Y3PtZn2 (P4/mmm)

The starting structure is a calculated one from the Alexandria database (agm003436041).

How was it computed?
We optimised the atoms and lattice with plane-wave r2SCAN in our DFT code, keeping the symmetry. For comparison we relaxed it with the hybrid HSE06 (our DFT code).

Computing times, on virtual CPUs of a shared AMD EPYC server
Method | k-points | One run
r2SCAN (our DFT code) | 10×10×3 | 33 s on 1 CPU
r2SCAN+D3(BJ)-ATM (our DFT code) | 10×10×3 | 15 s on 1 CPU
HSE06 (our DFT code) | 8×8×3 | 30 s on 4 CPUs
One run is the wall time to compute the 6-atom cell from scratch, at fixed geometry with those k-points, plus any analysis of its bands, orbitals and charges, which differs between methods.

The plasma energy is the unscreened one, from the bands' slopes on the Fermi surface, which was sampled on a fine grid of its own, and not on the k-mesh. It is not the plasmon's energy, which is shifted by transitions between bands. Among metals that have been measured, Drude fits to optical data mostly come within 10% of such values for simple and noble metals. They are up to about 40% lower for transition metals and their compounds, and lower still for strongly correlated ones. The mean over directions is a root mean square. Spin-orbit coupling can matter with Pt: in tests on metals with 5d elements, it lowered the plasma energy by 5% typically and 17% at most. The product ρλ of resistivity and mean free path follows from the Fermi surface alone, which was sampled on a fine grid of its own, and not on the k-mesh. It assumes one mean free path λ for all electrons, and gives neither ρ nor λ by itself. The smaller it is, the less resistivity a thin film's or wire's surfaces add. As a guide to real films it is rough: among metals that have been measured, fits to resistivity against thickness match it for some, and are larger for most, at times tenfold. The mean over directions is a harmonic one, and can be far from the value in any one direction: here the values in the basal plane and along c differ by a factor of up to 1.5. Spin-orbit coupling can matter with Pt: in tests on W and Pt, it raised ρλ by 10 to 25%. HSE06 tends to make a metal's bands too wide and its moments too large, so a GGA is often nearer to measurement.

Where are the atoms?
The crystal is tetragonal, P4/mmm (No. 123), with a = 3.550 Å, c = 10.502 Å. Its sites are Zn 2h (1/2, 1/2, 0.1657); Y 1a (0, 0, 0), 2g (0, 0, 0.3410); Pt 1d (1/2, 1/2, 1/2).

What is known of its stability?
At 0 K, PBEsol in our DFT code finds an imaginary vibration in a supercell of 192 atoms, which may only come from too few k-points, though BEEF-vdW in the program VASP finds no imaginary vibration at the zone centre.

What does the calculation predict?
Formation energy (eV/atom): r2SCAN gives −0.719, HSE06 gives −0.725
Volume per atom (Å³): r2SCAN gives 22.06, HSE06 gives 22.32
Drude plasma energy (mean over directions), in eV: r2SCAN gives 4.08
Resistivity times mean free path, ρλ (mean over directions), in 10⁻¹⁶ Ω m²: r2SCAN gives 14.6

It has no band gap in r2SCAN. It has none in HSE06 either.